Relaxed structures: BaBiO3

Biaxial strain was applied to BaBiO3 in the (001) plane. Positive strain is tensile. The atoms and the rest of the lattice relaxed, so that the only stress is the imposed one.

BaBiO3 (P21/c), relaxed in r2SCAN (VASP):
{"group": "P2_1/c", "cell": {"a": 6.201, "b": 6.162, "c": 10.657, "beta": 125.29}, "sites": [["Ba", "4e", 0.2431, 0.5135, 0.2492], ["Bi", "2a", 0, 0, 0], ["Bi", "2d", 0.5, 0, 0.5], ["O", "4e", 0.1831, 0.7414, 0.9607], ["O", "4e", 0.2169, 0.2256, 0.9615], ["O", "4e", 0.311, 0.5095, 0.7398]]}

BaBiO3 (P21/c), +1% biaxial strain in the (001) plane, relaxed in r2SCAN (VASP):
{"group": "P2_1/c", "cell": {"a": 6.264, "b": 6.224, "c": 10.65, "beta": 125.8}, "sites": [["Ba", "4e", 0.2428, 0.5098, 0.2492], ["Bi", "2a", 0, 0, 0], ["Bi", "2d", 0.5, 0, 0.5], ["O", "4e", 0.1878, 0.7478, 0.9598], ["O", "4e", 0.2098, 0.2314, 0.9609], ["O", "4e", 0.3141, 0.508, 0.7399]]}

BaBiO3 (P21/c), +1% biaxial strain in the (001) plane, relaxed in PBEsol (VASP):
{"group": "P2_1/c", "cell": {"a": 6.223, "b": 6.206, "c": 10.593, "beta": 125.74}, "sites": [["Ba", "4e", 0.2412, 0.5193, 0.2494], ["Bi", "2a", 0, 0, 0], ["Bi", "2d", 0.5, 0, 0.5], ["O", "4e", 0.1768, 0.7385, 0.956], ["O", "4e", 0.2166, 0.2241, 0.958], ["O", "4e", 0.3211, 0.516, 0.741]]}

BaBiO3 (P21/c), +2% biaxial strain in the (001) plane, relaxed in r2SCAN (VASP):
{"group": "P2_1/c", "cell": {"a": 6.326, "b": 6.285, "c": 10.651, "beta": 126.3}, "sites": [["Ba", "4e", 0.2427, 0.5085, 0.2492], ["Bi", "2a", 0, 0, 0], ["Bi", "2d", 0.5, 0, 0.5], ["O", "4e", 0.1894, 0.7494, 0.4594], ["O", "4e", 0.2068, 0.2336, 0.9608], ["O", "4e", 0.3165, 0.5076, 0.7401]]}

BaBiO3 (P21/c), +2% biaxial strain in the (001) plane, relaxed in PBEsol (VASP):
{"group": "P2_1/c", "cell": {"a": 6.284, "b": 6.267, "c": 10.592, "beta": 126.25}, "sites": [["Ba", "4e", 0.2409, 0.5189, 0.2494], ["Bi", "2a", 0, 0, 0], ["Bi", "2d", 0.5, 0, 0.5], ["O", "4e", 0.1778, 0.7411, 0.9552], ["O", "4e", 0.2139, 0.226, 0.958], ["O", "4e", 0.3237, 0.5171, 0.7411]]}

BaBiO3 (P21/c), +3% biaxial strain in the (001) plane, relaxed in r2SCAN (VASP):
{"group": "P2_1/c", "cell": {"a": 6.388, "b": 6.347, "c": 10.655, "beta": 126.78}, "sites": [["Ba", "4e", 0.2426, 0.5088, 0.2492], ["Bi", "2a", 0, 0, 0], ["Bi", "2d", 0.5, 0, 0.5], ["O", "4e", 0.189, 0.7483, 0.459], ["O", "4e", 0.2057, 0.2338, 0.9608], ["O", "4e", 0.3186, 0.5085, 0.7403]]}

BaBiO3 (P21/c), +3% biaxial strain in the (001) plane, relaxed in PBEsol (VASP):
{"group": "P2_1/c", "cell": {"a": 6.346, "b": 6.329, "c": 10.595, "beta": 126.74}, "sites": [["Ba", "4e", 0.2406, 0.5197, 0.2495], ["Bi", "2a", 0, 0, 0], ["Bi", "2d", 0.5, 0, 0.5], ["O", "4e", 0.1775, 0.7423, 0.9546], ["O", "4e", 0.2127, 0.2264, 0.9581], ["O", "4e", 0.3261, 0.5189, 0.7412]]}

BaBiO3 (P21/c), +3% biaxial strain in the (001) plane, other dimensions held, relaxed in r2SCAN (VASP):
{"group": "P2_1/c", "cell": {"a": 6.388, "b": 6.347, "c": 10.763, "beta": 126.09}, "sites": [["Ba", "4e", 0.2416, 0.5114, 0.2487], ["Bi", "2a", 0, 0, 0], ["Bi", "2d", 0.5, 0, 0.5], ["O", "4e", 0.1869, 0.7484, 0.9599], ["O", "4e", 0.2098, 0.2309, 0.9617], ["O", "4e", 0.3132, 0.5099, 0.7398]]}

BaBiO3 (P21/c), +3% biaxial strain in the (001) plane, other dimensions held, relaxed in PBEsol (VASP):
{"group": "P2_1/c", "cell": {"a": 6.346, "b": 6.329, "c": 10.708, "beta": 126.02}, "sites": [["Ba", "4e", 0.2398, 0.5213, 0.249], ["Bi", "2a", 0, 0, 0], ["Bi", "2d", 0.5, 0, 0.5], ["O", "4e", 0.1763, 0.7399, 0.9557], ["O", "4e", 0.2157, 0.2242, 0.9586], ["O", "4e", 0.3205, 0.5185, 0.7407]]}
